Relaxed structures: Zr7C3N4

A uniaxial stress strained Zr7C3N4 along [11-20]. Positive strain is tensile. Indices refer to the conventional cell of the ordered crystal (R-3m). On the cubic axes of the simpler crystal in which C and N aren't told apart, [11-20] is of the type <110>. The atoms and the rest of the lattice relaxed, so that the only stress is the imposed one.

Zr7C3N4 (R-3m), relaxed in PBEsol (VASP):
{"group": "R-3m", "cell": {"a": 3.262, "c": 55.758}, "sites": [["C", "3a", 0, 0, 0], ["C", "6c", 0, 0, 0.142], ["N", "6c", 0, 0, 0.2851], ["N", "6c", 0, 0, 0.4275], ["Zr", "3b", 0, 0, 0.5], ["Zr", "6c", 0, 0, 0.071], ["Zr", "6c", 0, 0, 0.2144], ["Zr", "6c", 0, 0, 0.3569]]}

Zr7C3N4 (R-3m), -0.5% uniaxial strain along [11-20], relaxed in r2SCAN (VASP):
{"group": "C2/m", "cell": {"a": 5.699, "b": 3.271, "c": 18.86, "beta": 95.81}, "sites": [["C", "2a", 0, 0, 0], ["C", "4i", 0.1419, 0, 0.4256], ["N", "4i", 0.0728, 0.5, 0.718], ["N", "4i", 0.215, 0.5, 0.145], ["Zr", "2d", 0, 0.5, 0.5], ["Zr", "4i", 0.0708, 0, 0.2128], ["Zr", "4i", 0.1434, 0.5, 0.9298], ["Zr", "4i", 0.214, 0, 0.6426]]}

Zr7C3N4 (R-3m), -0.5% uniaxial strain along [11-20], relaxed in PBEsol (VASP):
{"group": "C2/m", "cell": {"a": 5.656, "b": 3.246, "c": 18.707, "beta": 95.83}, "sites": [["C", "2a", 0, 0, 0], ["C", "4i", 0.142, 0, 0.426], ["N", "4i", 0.0726, 0.5, 0.7176], ["N", "4i", 0.2148, 0.5, 0.1445], ["Zr", "2d", 0, 0.5, 0.5], ["Zr", "4i", 0.0709, 0, 0.2129], ["Zr", "4i", 0.1433, 0.5, 0.9293], ["Zr", "4i", 0.2142, 0, 0.6431]]}

Zr7C3N4 (R-3m), -1% uniaxial strain along [11-20], relaxed in r2SCAN (VASP):
{"group": "C2/m", "cell": {"a": 5.705, "b": 3.255, "c": 18.884, "beta": 95.84}, "sites": [["C", "2a", 0, 0, 0], ["C", "4i", 0.1418, 0, 0.4257], ["N", "4i", 0.0729, 0.5, 0.718], ["N", "4i", 0.2149, 0.5, 0.145], ["Zr", "2d", 0, 0.5, 0.5], ["Zr", "4i", 0.0707, 0, 0.2128], ["Zr", "4i", 0.1436, 0.5, 0.9298], ["Zr", "4i", 0.2138, 0, 0.6426]]}

Zr7C3N4 (R-3m), -1% uniaxial strain along [11-20], relaxed in PBEsol (VASP):
{"group": "C2/m", "cell": {"a": 5.661, "b": 3.23, "c": 18.734, "beta": 95.88}, "sites": [["C", "2a", 0, 0, 0], ["C", "4i", 0.1419, 0, 0.426], ["N", "4i", 0.0727, 0.5, 0.7175], ["N", "4i", 0.2148, 0.5, 0.1445], ["Zr", "2d", 0, 0.5, 0.5], ["Zr", "4i", 0.0708, 0, 0.2129], ["Zr", "4i", 0.1434, 0.5, 0.9293], ["Zr", "4i", 0.214, 0, 0.6431]]}

Zr7C3N4 (R-3m), -1.5% uniaxial strain along [11-20], relaxed in r2SCAN (VASP):
{"group": "C2/m", "cell": {"a": 5.71, "b": 3.238, "c": 18.909, "beta": 95.88}, "sites": [["C", "2a", 0, 0, 0], ["C", "4i", 0.1418, 0, 0.4257], ["N", "4i", 0.073, 0.5, 0.7179], ["N", "4i", 0.2149, 0.5, 0.145], ["Zr", "2d", 0, 0.5, 0.5], ["Zr", "4i", 0.0705, 0, 0.2129], ["Zr", "4i", 0.1437, 0.5, 0.9298], ["Zr", "4i", 0.2136, 0, 0.6426]]}

Zr7C3N4 (R-3m), -1.5% uniaxial strain along [11-20], relaxed in PBEsol (VASP):
{"group": "C2/m", "cell": {"a": 5.667, "b": 3.213, "c": 18.761, "beta": 95.94}, "sites": [["C", "2a", 0, 0, 0], ["C", "4i", 0.1419, 0, 0.426], ["N", "4i", 0.0728, 0.5, 0.7175], ["N", "4i", 0.2148, 0.5, 0.1445], ["Zr", "2d", 0, 0.5, 0.5], ["Zr", "4i", 0.0706, 0, 0.213], ["Zr", "4i", 0.1435, 0.5, 0.9293], ["Zr", "4i", 0.2139, 0, 0.6431]]}

Zr7C3N4 (R-3m), -1.5% uniaxial strain along [11-20], other dimensions held, relaxed in r2SCAN (VASP):
{"group": "C2/m", "cell": {"a": 5.694, "b": 3.238, "c": 18.837, "beta": 95.78}, "sites": [["C", "2a", 0, 0, 0], ["C", "4i", 0.1419, 0, 0.4257], ["N", "4i", 0.0729, 0.5, 0.7179], ["N", "4i", 0.2149, 0.5, 0.1449], ["Zr", "2d", 0, 0.5, 0.5], ["Zr", "4i", 0.0706, 0, 0.2129], ["Zr", "4i", 0.1437, 0.5, 0.9297], ["Zr", "4i", 0.2136, 0, 0.6427]]}

Zr7C3N4 (R-3m), -1.5% uniaxial strain along [11-20], other dimensions held, relaxed in PBEsol (VASP):
{"group": "C2/m", "cell": {"a": 5.651, "b": 3.213, "c": 18.681, "beta": 95.79}, "sites": [["C", "2a", 0, 0, 0], ["C", "4i", 0.142, 0, 0.426], ["N", "4i", 0.0728, 0.5, 0.7175], ["N", "4i", 0.2148, 0.5, 0.1444], ["Zr", "2d", 0, 0.5, 0.5], ["Zr", "4i", 0.0707, 0, 0.213], ["Zr", "4i", 0.1436, 0.5, 0.9293], ["Zr", "4i", 0.2138, 0, 0.6432]]}
